KNa3MnO4 (P-1)

The starting structure is that of KLi3PbO4 (P-1), with Pb replaced by Mn, and Li replaced by Na.

Method
VASP relaxed the atoms and the lattice in PBE+U, with PBE PAW potentials (O, Na_pv, K_sv, Mn_pv), a 520 eV cutoff, Gaussian smearing of 0.05 eV, U = 3.9 eV on Mn d and 4×4×3 k-points along the computed cell's own vectors. r2SCAN was run once at that geometry, with no U, from the same starting spins. The spins are collinear and spin–orbit coupling is left out, so no moment has an orbital part. An atom's moment is the part within a sphere round it, so the atoms' moments needn't add up to the cell's. In a test, such moments on V to Ni lay typically 0.2 to 0.4 μB from measured ordered moments. In a test, a search of spin orders like the one below ended with antiparallel spins for three in four known antiferromagnets, and with parallel ones for seven in eight ferromagnets.

Computing times, on virtual CPUs of a shared Intel Xeon server
Method | k-points | Work | Runs | Total CPU time
PBE+U (VASP) | 4×4×3 | 1 cell of 18 atoms, relaxed | 5 | 94 min
r2SCAN (VASP) | 4×4×3 | 1 cell of 18 atoms, fixed geometry | 1 | 50 min
A total includes any relaxation, mostly from another method's geometry, and further runs for band edges, spin states, other properties or references, whose cells and meshes can differ.

The atoms moved far, or the cell changed much in shape, as it relaxed. So its bonds may not be those of the starting structure. The PBE+U formation energy is against the pure elements, each relaxed by the same method but with no U on Mn. It includes the fitted corrections of Wang et al. (2021) that the Materials Project uses: −0.687 eV for each O and −1.668 eV for each Mn. In a test on known compounds, such values lay typically 0.05 eV per atom from measured enthalpies, and over 0.18 in one case of ten. It doesn't show whether the crystal is stable against other compounds.

Structure
The crystal is triclinic (P-1). Its 18-atom cell in POSCAR format:
KNa3MnO4
1.0
5.8258 0.3075 0.5469
0.4944 5.9116 0.5211
2.7884 2.6263 8.1148
O Na K Mn
8 6 2 2
Direct
0.6554 0.4597 0.5731
0.0668 0.7743 0.6596
0.9332 0.2257 0.3404
0.3291 0.5359 0.8707
0.6709 0.4641 0.1293
0.1084 0.2368 0.7889
0.8916 0.7632 0.2112
0.3446 0.5403 0.4269
0.9747 0.784 0.9323
0.0253 0.216 0.0677
0.2653 0.543 0.1635
0.96 0.7758 0.4404
0.04 0.2242 0.5596
0.7347 0.457 0.8365
0.471 0.0134 0.2936
0.529 0.9866 0.7064
0.3005 0.5215 0.6729
0.6995 0.4785 0.3271

Spin moments in μB, in the same order of atoms:
PBE+U: −0.06 −0.04 −0.04 −0.04 −0.04 −0.06 −0.06 −0.06 0.00 0.00 0.00 0.00 0.00 0.00 0.00 0.00 3.11 3.11
r2SCAN: 0.00 0.03 0.03 0.02 0.02 0.00 0.00 0.00 0.00 0.00 0.00 0.00 0.00 0.00 0.00 0.00 2.82 2.82

Results
Net spin moment of the 18-atom cell: PBE+U gives 6.00 μB, r2SCAN gives 6.00 μB
Formation energy: PBE+U gives −1.724 eV/atom
Volume: PBE+U gives 14.58 Å³ per atom

In PBE+U the state given has parallel spins, and a gap at the computed k-points. Its spins started with sizes of 5 μB on Mn. The crystal was first relaxed from a start with parallel spins, and one other pattern of signs was then tried at that geometry. The first state is the one given. The other had antiparallel spins that cancel, and lay 3 meV per atom of Mn above it. So small a difference leaves the true order open. The relaxation kept the symmetry of the atoms and their starting spins. Any distortions of under 0.02 Å were then averaged out.